Computed properties of Pd6CoPtNi4 (Amm2)

Pd6CoPtNi4 was derived from Fe6CoPtNi4 (Amm2; itself made from NiFe by substitution) by replacing Fe by Pd.

We optimised the atoms and lattice with plane-wave PBEsol, keeping the symmetry. We then ran the hybrid HSE06 on the result. For comparison we relaxed it with the machine-learned potential PET-OMat-S.

Computing times, on virtual CPUs of a shared AMD EPYC server
Method | k-points | One run
PBEsol | 11×6×6 | 2.4 min on 2 CPUs
r2SCAN | 11×6×6 | 3.8 min on 2 CPUs
HSE06 | 10×6×6 | 3.9 min on 16 CPUs
PET-OMat-S | n/a | under 1 s on 1 CPU
One run is the wall time to compute the 12-atom cell from scratch, at fixed geometry with those k-points, plus any analysis of its bands, orbitals and charges, which differs between methods.

HSE06 tends to make a metal's bands too wide and its moments too large, so a GGA is often nearer to measurement. The density of states is a broadened average over interpolated bands, and can be 20% or more from the value at the Fermi level itself. Bulk Pd6CoPtNi4 was computed with parallel spins. At its relaxed geometry under PBEsol, the lower of two antiparallel starts ends about 20 meV per magnetic atom higher, and no other order was tried.

data_Pd6CoPtNi4
_symmetry_space_group_name_H-M 'Amm2'
_symmetry_Int_Tables_number 38
_cell_length_a 2.682
_cell_length_b 5.327
_cell_length_c 21.898
_cell_angle_alpha 90
_cell_angle_beta 90
_cell_angle_gamma 90
loop_
_atom_site_label
_atom_site_fract_x
_atom_site_fract_y
_atom_site_fract_z
Pd1 0 0.2535 0.2549
Pd2 0 0.2498 0.4165
Pd3 0 0.2539 0.0786
Co1 0.5 0 0.3354
Ni1 0.5 0 0.8356
Ni2 0.5 0 0.9983
Ni3 0.5 0 0.4979
Ni4 0.5 0 0.6661
Pt1 0.5 0 0.1666

Formation energy (eV/atom): PBEsol gives 0.034, PET-OMat-S gives 0.017
Spin moment per atom (μB): PBEsol gives 0.60, HSE06 gives 0.73
Volume per atom (Å³): PBEsol gives 13.03, PET-OMat-S gives 13.60
Bulk modulus (GPa): PET-OMat-S gives 172
Density of states within 0.4 eV of E_F (states/eV per atom): PBEsol gives 1.43, HSE06 gives 0.40

It has no band gap in PBEsol, and the states at the Fermi level are mainly Ni d and Pd d. It has none in HSE06 either.

At 0 K, PET-OMat-S finds no imaginary vibration at the zone centre. In PBEsol it is unstable against its elements.